Orthorhombic Mn3CoNi2P3 from first principles

The starting structure is that of MnNiP (P-62m), with 1/3 of the Ni replaced by Co in one ordered arrangement.

The geometry is from PBE (GPAW, 650 eV cutoff) under symmetry constraints. Single-point runs followed with r2SCAN (VASP). Values from the machine-learned potential PET-OMat-S follow a separate relaxation.

Computing times, on virtual CPUs of a shared server
Method | k-points | One run
PBE (GPAW) | 9×6×6 | 5 min on 8 CPUs
r2SCAN (VASP) | 9×6×6 | not given
PET-OMat-S | n/a | under 1 s on 1 CPU
One run is the wall time to compute the 9-atom cell from scratch, at fixed geometry with those k-points, plus any analysis of its bands, orbitals and charges, which differs between methods.

The density of states is a broadened average over interpolated bands, and can be 20% or more from the value at the Fermi level itself. The formation energy's elemental references include antiferromagnetic fcc Mn and orthorhombic P. The spins were started parallel, and another order may lie lower.

Orthorhombic, Amm2 (No. 38), with a = 3.460 Å, b = 10.188 Å, c = 5.847 Å
P 2a (0, 0, 0.009), 4e (1/2, 0.1653, 0.497)
Mn 4d (0, 0.2023, 0.197), 2a (0, 0, 0.604)
Co 2b (1/2, 0, 0.259)
Ni 4e (1/2, 0.3710, 0.371)

Property | PBE | PET-OMat-S | r2SCAN
Formation energy (eV/atom) | −0.568 | −0.598 | n/a
Spin moment per atom (μB) | 0.85 | n/a | 1.06
Volume per atom (Å³) | 11.45 | 11.33 | n/a
Bulk modulus (GPa) | n/a | 161 | n/a
Density of states at E_F (states/eV per atom) | 0.47 | n/a | 0.59

It has no band gap in PBE, and the states at the Fermi level are mainly Mn d.

At 0 K, PET-OMat-S finds no imaginary vibration in a supercell of 18 atoms.